Ag12Al5Zn (P-62m)

This crystal was modelled from Ag2Al (P-62m) by replacing 16.7% of the Al by Ga in an ordered pattern, then replacing Ga by Zn.

How was it computed?
The geometry is from r2SCAN (our DFT code, 500 eV cutoff) under symmetry constraints. Values from PBEsol (our DFT code), the machine-learned potential MACE-MPA-0 and GAM (VASP) follow a separate relaxation.

Computing times, on virtual CPUs of a shared Intel Xeon server
Method | k-points | One run
r2SCAN (our DFT code) | 6×5×5 | 2.4 min on 4 CPUs
PBEsol (our DFT code) | 6×5×5 | 5.4 min on 1 CPU
GAM (VASP) | 6×5×5 | not given
r2SCAN+SOC (our DFT code) | 6×5×5 | 6.3 min on 4 CPUs
HISS (our DFT code) | 6×5×5 | 5 min on 12 CPUs
HSE06 (our DFT code) | 6×5×5 | 4.5 min on 16 CPUs
MACE-MPA-0 | n/a | under 1 s on 1 CPU
One run is the wall time to compute the 18-atom cell from scratch, at fixed geometry with those k-points, plus any analysis of its bands, orbitals and charges, which differs between methods.

GAM is a nonseparable gradient functional of the Minnesota family, made for molecules, including those with transition metals. The density of states is a broadened average over interpolated bands, and can be 20% or more from the value at the Fermi level itself.

Where are the atoms?
The crystal is hexagonal (P-62m). Its primitive cell in extended XYZ format, in Å:
18
Lattice="0 0 5.7208 7.7138 0 0 3.8569 6.6803 0" pbc="T T T"
Zn 0 0 0
Al 0 0 2.86
Al 3.857 2.227 1.431
Al 3.857 2.227 4.29
Al 7.714 4.454 1.431
Al 7.714 4.454 4.29
Ag 5.273 4.228 0
Ag 5.259 4.251 2.86
Ag 4.882 0 0
Ag 4.909 0 2.86
Ag 1.416 2.452 0
Ag 1.403 2.429 2.86
Ag 6.551 2.014 1.433
Ag 6.551 2.014 4.287
Ag 2.326 0 1.433
Ag 2.326 0 4.287
Ag 2.694 4.666 1.433
Ag 2.694 4.666 4.287

What is known of its stability?
At 0 K, MACE-MPA-0 finds no imaginary vibration in a supercell of 36 atoms.

What does the calculation predict?
Formation energy (eV/atom): r2SCAN gives −0.064, PBEsol gives −0.124, MACE-MPA-0 gives −0.077, GAM gives 0.019
Volume per atom (Å³): r2SCAN gives 16.38, PBEsol gives 15.99, MACE-MPA-0 gives 16.82, GAM gives 17.29
Bulk modulus (GPa): MACE-MPA-0 gives 88
Density of states within 0.4 eV of E_F (states/eV per atom): r2SCAN gives 0.20, PBEsol gives 0.21, GAM gives 0.23

It has no band gap in r2SCAN. It has none in HISS or HSE06 either.